Relaxed structures: Ge2BiSbTe6

In Ge2BiSbTe6, every Te atom was replaced by S or Se. Each began in the structure of Ge2BiSbTe6, and the atoms and the lattice relaxed within its symmetry.

Ge2BiSbTe6 (Cm), relaxed in PBEsol (GPAW):
{"group": "Cm", "cell": {"a": 23.278, "b": 4.147, "c": 6.067, "beta": 90.01}, "sites": [["Bi", "2a", 0.3987, 0.5, 0.2525], ["Ge", "2a", 0.2012, 0.5, 0.2626], ["Ge", "2a", 0.2964, 0, 0.7616], ["Sb", "2a", 0.1029, 0, 0.7539], ["Te", "2a", 0.0099, 0.5, 0.7531], ["Te", "2a", 0.1142, 0, 0.2484], ["Te", "2a", 0.2051, 0.5, 0.734], ["Te", "2a", 0.2922, 0, 0.2331], ["Te", "2a", 0.3839, 0.5, 0.7486], ["Te", "2a", 0.4956, 0, 0.2523]]}

Ge2BiSbTe6 (Cm), relaxed in r2SCAN (GPAW):
{"group": "Cm", "cell": {"a": 24.411, "b": 4.325, "c": 6.148, "beta": 94.29}, "sites": [["Bi", "2a", 0.3866, 0.5, 0.7861], ["Ge", "2a", 0.197, 0.5, 0.722], ["Ge", "2a", 0.3001, 0, 0.263], ["Sb", "2a", 0.1152, 0, 0.1802], ["Te", "2a", 0.0243, 0.5, 0.1868], ["Te", "2a", 0.1171, 0, 0.7168], ["Te", "2a", 0.2063, 0.5, 0.2718], ["Te", "2a", 0.2922, 0, 0.805], ["Te", "2a", 0.3805, 0.5, 0.3068], ["Te", "2a", 0.4807, 0, 0.7615]]}

Ge2BiSbSe6 (Cm), held on the lattice of Ge2BiSbTe6, relaxed in PBEsol (GPAW):
{"group": "Cm", "cell": {"a": 23.28, "b": 4.146, "c": 6.069, "beta": 90.01}, "sites": [["Bi", "2a", 0.3934, 0.5, 0.3908], ["Ge", "2a", 0.2108, 0.5, 0.1584], ["Ge", "2a", 0.2836, 0, 0.7311], ["Sb", "2a", 0.1085, 0, 0.6761], ["Se", "2a", 0.0273, 0.5, 0.8007], ["Se", "2a", 0.1374, 0, 0.0947], ["Se", "2a", 0.1923, 0.5, 0.5774], ["Se", "2a", 0.3047, 0, 0.3171], ["Se", "2a", 0.3571, 0.5, 0.8098], ["Se", "2a", 0.4849, 0, 0.4439]]}
